Relaxed structures: ZrSe2Cl2

The amount of F in a sheet of ZrSe2Cl2 was varied, by putting it in place of one Cl atom in cells of 30 and 10 atoms. In each cell the atoms and the in-plane lattice relaxed.

A sheet of ZrSe2Cl2, relaxed in HSE06 (our DFT code):
10
Lattice="6.9282 -0.0364 0 -3.0589 5.7836 0 0 0 17.3244" pbc="T T F"
Se 1.95 2.844 6.536
Cl 6.377 0.129 7.177
Cl -1.356 3.441 7.177
Se 2.831 1.178 7.877
Zr 0.367 2.045 8.662
Zr 3.502 3.703 8.662
Se 1.038 4.569 9.447
Cl 5.225 2.307 10.147
Cl -2.508 5.618 10.147
Se 1.919 2.903 10.789

A sheet of ZrSe2Cl2, relaxed in PBEsol (our DFT code):
10
Lattice="6.8488 -0.0113 0 -3.0034 5.6787 0 0 0 17.3244" pbc="T T F"
Se 1.947 2.788 6.538
Cl 6.291 0.148 7.175
Cl -1.32 3.39 7.175
Se 2.828 1.123 7.915
Zr 0.367 2.011 8.662
Zr 3.478 3.656 8.662
Se 1.018 4.545 9.41
Cl 5.165 2.277 10.149
Cl -2.446 5.519 10.149
Se 1.898 2.88 10.787

A sheet of ZrSe2Cl2, relaxed in r2SCAN (our DFT code):
10
Lattice="6.9483 -0.018 0 -3.0525 5.7714 0 0 0 17.3244" pbc="T T F"
Se 1.959 2.855 6.525
Cl 6.375 0.162 7.176
Cl -1.352 3.461 7.176
Se 2.848 1.174 7.859
Zr 0.375 2.045 8.662
Zr 3.521 3.709 8.662
Se 1.048 4.579 9.465
Cl 5.248 2.293 10.148
Cl -2.479 5.592 10.148
Se 1.936 2.898 10.799

A sheet of ZrSe2Cl2, relaxed in HISS (our DFT code):
10
Lattice="6.9118 -0.0259 0 -3.0431 5.7536 0 0 0 17.3244" pbc="T T F"
Se 1.948 2.838 6.545
Cl 6.36 0.142 7.184
Cl -1.35 3.428 7.184
Se 2.828 1.175 7.867
Zr 0.374 2.039 8.662
Zr 3.494 3.689 8.662
Se 1.041 4.553 9.458
Cl 5.219 2.3 10.14
Cl -2.491 5.585 10.14
Se 1.921 2.89 10.779

A sheet of ZrSe2Cl2, relaxed in WC (SIESTA):
10
Lattice="6.8605 -0.0083 0 -3.0061 5.6837 0 0 0 17.3244" pbc="T T F"
Se 1.932 2.829 6.507
Cl 6.286 0.165 7.176
Cl -1.323 3.414 7.176
Se 2.839 1.114 7.885
Zr 0.364 2.011 8.662
Zr 3.491 3.665 8.662
Se 1.016 4.561 9.44
Cl 5.178 2.261 10.149
Cl -2.432 5.51 10.149
Se 1.923 2.846 10.817

F substituting for Cl in a sheet of ZrSe2Cl2, 8.33% F, relaxed in HSE06 (our DFT code):
30
Lattice="9.9787 -5.7381 0 0.8027 11.3541 0 0 0 17.3244" pbc="T T F"
Se 8.874 2.744 6.537
Se 1.928 2.832 6.571
Se 5.849 8.42 6.57
Cl 6.316 0.134 6.975
Cl 8.63 -2.314 7.185
Cl 5.583 3.35 7.203
Cl 3.365 5.825 7.212
Cl 10.176 5.782 7.243
Cl 2.508 9.049 7.211
Se 9.768 1.041 7.823
Se 2.787 1.137 7.889
Se 6.742 6.83 7.991
Zr 7.277 1.843 8.609
Zr 6.559 -1.924 8.652
Zr 0.346 2.044 8.702
Zr 3.521 3.629 8.693
Zr 10.403 3.551 8.697
Zr 4.265 7.686 8.711
Se 4.074 -1.119 9.421
Se 7.938 4.332 9.531
Se 1.087 4.55 9.497
F 7.287 -0.167 9.565
Cl 5.239 2.163 10.143
Cl 8.296 -3.211 10.218
Cl 0.479 -0.157 10.202
Cl 4.46 5.484 10.204
Cl 2.185 7.957 10.183
Se 5.017 -2.704 10.819
Se 8.835 2.6 10.784
Se 1.928 2.853 10.825

F substituting for Cl in a sheet of ZrSe2Cl2, 8.33% F, relaxed in PBEsol (our DFT code):
30
Lattice="9.846 -5.6224 0 0.8293 11.1901 0 0 0 17.3244" pbc="T T F"
Se 8.792 2.712 6.536
Se 1.923 2.784 6.568
Se 5.821 8.294 6.577
Cl 6.227 0.145 6.99
Cl 8.531 -2.243 7.183
Cl 5.541 3.329 7.197
Cl 3.333 5.748 7.204
Cl 10.065 5.727 7.234
Cl 2.519 8.932 7.21
Se 9.681 1.015 7.87
Se 2.781 1.085 7.92
Se 6.714 6.705 8.029
Zr 7.195 1.843 8.612
Zr 6.481 -1.879 8.658
Zr 0.344 2.012 8.696
Zr 10.298 3.539 8.693
Zr 3.496 3.586 8.688
Zr 4.235 7.579 8.712
Se 4 -1.057 9.391
Se 7.832 4.348 9.484
Se 1.069 4.528 9.455
F 7.213 -0.136 9.591
Cl 5.176 2.147 10.145
Cl 8.187 -3.141 10.222
Cl 0.484 -0.15 10.198
Cl 4.434 5.416 10.204
Cl 2.174 7.837 10.183
Se 4.943 -2.647 10.818
Se 8.735 2.625 10.781
Se 1.905 2.83 10.818

F substituting for Cl in a sheet of ZrSe2Cl2, 8.33% F, relaxed in r2SCAN (our DFT code):
30
Lattice="9.9909 -5.7067 0 0.8361 11.3485 0 0 0 17.3244" pbc="T T F"
Se 8.904 2.776 6.526
Se 1.936 2.846 6.561
Se 5.886 8.433 6.558
Cl 6.312 0.166 6.974
Cl 8.646 -2.266 7.181
Cl 5.607 3.392 7.203
Cl 3.366 5.846 7.212
Cl 10.201 5.821 7.244
Cl 2.539 9.075 7.209
Se 9.803 1.055 7.803
Se 2.805 1.136 7.872
Se 6.785 6.83 7.975
Zr 6.571 -1.906 8.649
Zr 7.303 1.862 8.606
Zr 0.353 2.044 8.702
Zr 3.538 3.637 8.694
Zr 10.443 3.575 8.698
Zr 4.299 7.692 8.711
Se 4.076 -1.098 9.432
Se 1.093 4.561 9.52
F 7.323 -0.156 9.563
Se 7.97 4.359 9.553
Cl 5.263 2.152 10.144
Cl 8.31 -3.211 10.22
Cl 0.502 -0.172 10.204
Cl 4.507 5.479 10.207
Cl 2.217 7.934 10.185
Se 5.03 -2.689 10.831
Se 8.872 2.606 10.791
Se 1.944 2.848 10.836

F substituting for Cl in a sheet of ZrSe2Cl2, 8.33% F, relaxed in HISS (our DFT code):
30
Lattice="9.9468 -5.7012 0 0.8148 11.3067 0 0 0 17.3244" pbc="T T F"
Se 8.855 2.746 6.545
Se 1.924 2.828 6.578
Se 5.842 8.393 6.582
Cl 6.298 0.145 6.986
Cl 8.602 -2.288 7.194
Cl 5.571 3.347 7.21
Cl 3.361 5.81 7.22
Cl 2.513 9.019 7.222
Cl 10.156 5.774 7.25
Se 9.747 1.045 7.811
Se 2.783 1.134 7.871
Se 6.735 6.805 7.981
Zr 7.266 1.846 8.609
Zr 6.535 -1.911 8.654
Zr 0.353 2.039 8.701
Zr 10.377 3.546 8.697
Zr 3.512 3.615 8.691
Zr 4.269 7.661 8.713
Se 4.062 -1.107 9.438
Se 7.923 4.326 9.54
Se 1.089 4.534 9.509
F 7.269 -0.156 9.559
Cl 5.229 2.155 10.132
Cl 8.274 -3.191 10.21
Cl 0.482 -0.161 10.192
Cl 4.458 5.461 10.195
Cl 2.191 7.92 10.176
Se 5.002 -2.692 10.813
Se 8.817 2.597 10.774
Se 1.929 2.839 10.814

F substituting for Cl in a sheet of ZrSe2Cl2, 8.33% F, relaxed in WC (SIESTA):
30
Lattice="9.8581 -5.626 0 0.8381 11.2108 0 0 0 17.3244" pbc="T T F"
Se 1.908 2.829 6.535
Se 8.786 2.767 6.503
Se 5.816 8.351 6.55
Cl 6.218 0.165 7.002
Cl 8.536 -2.226 7.183
Cl 5.548 3.363 7.195
Cl 3.323 5.776 7.205
Cl 10.075 5.758 7.232
Cl 2.528 8.971 7.211
Se 9.7 1.015 7.83
Se 2.794 1.082 7.886
Se 6.736 6.71 8.002
Zr 7.203 1.856 8.609
Zr 6.495 -1.878 8.666
Zr 0.342 2.012 8.694
Zr 3.507 3.599 8.687
Zr 10.324 3.554 8.69
Zr 4.241 7.591 8.714
Se 4 -1.051 9.43
Se 7.846 4.375 9.512
Se 1.066 4.547 9.487
F 7.245 -0.138 9.593
Cl 5.189 2.139 10.141
Cl 8.201 -3.173 10.222
Cl 0.508 -0.166 10.193
Cl 4.458 5.415 10.202
Cl 2.184 7.831 10.182
Se 8.768 2.595 10.804
Se 1.929 2.797 10.847
Se 4.969 -2.691 10.855

F substituting for Cl in a sheet of ZrSe2Cl2, 25% F, relaxed in HSE06 (our DFT code):
10
Lattice="6.9012 -0.0532 0 -3.0608 5.5424 0 0 0 17.3244" pbc="T T F"
Se 1.958 2.7 6.604
Cl 6.308 0.126 7.075
Cl -1.329 3.336 7.246
Se 2.852 1.047 7.949
Zr 0.368 1.875 8.701
Zr 3.495 3.601 8.719
Se 1.041 4.387 9.56
F -2.694 5.415 9.668
Cl 5.251 2.264 10.242
Se 1.953 2.696 10.858

F substituting for Cl in a sheet of ZrSe2Cl2, 25% F, relaxed in PBEsol (our DFT code):
10
Lattice="6.8212 -0.0357 0 -3.0118 5.4696 0 0 0 17.3244" pbc="T T F"
Se 1.955 2.655 6.602
Cl 6.221 0.133 7.078
Cl -1.293 3.3 7.241
Se 2.843 1.005 7.99
Zr 0.362 1.852 8.699
Zr 3.468 3.566 8.717
Se 1.016 4.374 9.515
F -2.643 5.348 9.685
Cl 5.188 2.252 10.243
Se 1.932 2.686 10.851

F substituting for Cl in a sheet of ZrSe2Cl2, 25% F, relaxed in r2SCAN (our DFT code):
10
Lattice="6.9186 -0.0324 0 -3.0519 5.5296 0 0 0 17.3244" pbc="T T F"
Se 1.969 2.711 6.592
Cl 6.301 0.159 7.077
Cl -1.325 3.354 7.242
Se 2.867 1.044 7.933
Zr 0.376 1.875 8.699
Zr 3.514 3.608 8.718
Se 1.053 4.396 9.581
F -2.668 5.394 9.668
Cl 5.275 2.257 10.245
Se 1.972 2.687 10.868

F substituting for Cl in a sheet of ZrSe2Cl2, 25% F, relaxed in HISS (our DFT code):
10
Lattice="6.8876 -0.0431 0 -3.0468 5.5151 0 0 0 17.3244" pbc="T T F"
Se 1.953 2.699 6.614
Cl 6.294 0.14 7.084
Cl -1.325 3.325 7.255
Se 2.849 1.045 7.931
Zr 0.377 1.87 8.702
Zr 3.489 3.588 8.718
Se 1.047 4.371 9.577
F -2.68 5.388 9.661
Cl 5.246 2.257 10.234
Se 1.955 2.675 10.846

F substituting for Cl in a sheet of ZrSe2Cl2, 25% F, relaxed in WC (SIESTA):
10
Lattice="6.8316 -0.0299 0 -3.0116 5.4831 0 0 0 17.3244" pbc="T T F"
Se 1.938 2.709 6.572
Cl 6.216 0.154 7.087
Cl -1.299 3.326 7.239
Se 2.854 1.004 7.951
Zr 0.36 1.859 8.697
Zr 3.481 3.58 8.721
Se 1.02 4.396 9.554
F -2.62 5.354 9.684
Cl 5.198 2.236 10.239
Se 1.952 2.647 10.879
